Crystal record: Ta2WB4 (Immm)

This crystal was derived from Ta2VB4 (Immm) by replacing V by W.

Method
We optimised the atoms and lattice with plane-wave r2SCAN in our DFT code, keeping the symmetry. We then ran RPA@r2SCAN (VASP) on the result. For comparison we relaxed it with PBEsol (our DFT code) and the machine-learned potential SevenNet-l3i5.

Computing times, on virtual CPUs of a shared AMD EPYC server
Method | k-points | One run
r2SCAN (our DFT code) | 12×12×12 | 85 s on 1 CPU
PBEsol (our DFT code) | 12×12×12 | 49 s on 1 CPU
r2SCAN+SOC (our DFT code) | 12×12×12 | 81 s on 2 CPUs
HSE06 (our DFT code) | 10×10×10 | 51 s on 8 CPUs
HISS (our DFT code) | 10×10×10 | 42 s on 8 CPUs
RPA@r2SCAN (VASP) | n/a | not given
SevenNet-l3i5 | n/a | under 1 s on 1 CPU
One run is the wall time to compute the 7-atom cell from scratch, at fixed geometry with those k-points, plus any analysis of its bands, orbitals and charges, which differs between methods. The RPA's time for a cell covers about twenty starts of its program, on the primitive cell and several k-meshes, which count as one run.

The RPA's numerical error is about 5 meV per atom in a crystal with a clear gap and 15 in one without, or at times three times that, so it doesn't resolve smaller differences. The density of states is a broadened average over interpolated bands, and can be 20% or more from the value at the Fermi level itself.

Properties
Formation energy (eV/atom): r2SCAN gives −0.565, PBEsol gives −0.597, RPA@r2SCAN gives −0.554, SevenNet-l3i5 gives −0.555
Volume per atom (Å³): r2SCAN gives 10.10, PBEsol gives 10.01, SevenNet-l3i5 gives 10.23
Bulk modulus (GPa): PBEsol gives 320, SevenNet-l3i5 gives 294
Density of states at E_F (states/eV per atom): r2SCAN gives 0.29, PBEsol gives 0.31
Shear modulus (GPa): PBEsol gives 210, SevenNet-l3i5 gives 89
Debye temperature from elasticity (K): PBEsol gives 594, SevenNet-l3i5 gives 394
Highest phonon at Γ (cm⁻¹): PBEsol gives 812, SevenNet-l3i5 gives 664

It has no band gap in r2SCAN, and the states at the Fermi level are mainly Ta d and W d. It has none in HSE06 or HISS either.

Stability
At 0 K, SevenNet-l3i5 finds it unstable, with imaginary vibration in a supercell of 28 atoms (down to 80i cm⁻¹).

Structure
The crystal is orthorhombic, Immm (No. 71), with a = 3.119 Å, b = 3.259 Å, c = 13.912 Å. Its sites are B 4i (0, 0, 0.3667), 4j (0, 1/2, 0.0633); W 2b (1/2, 0, 0); Ta 4i (0, 0, 0.1844).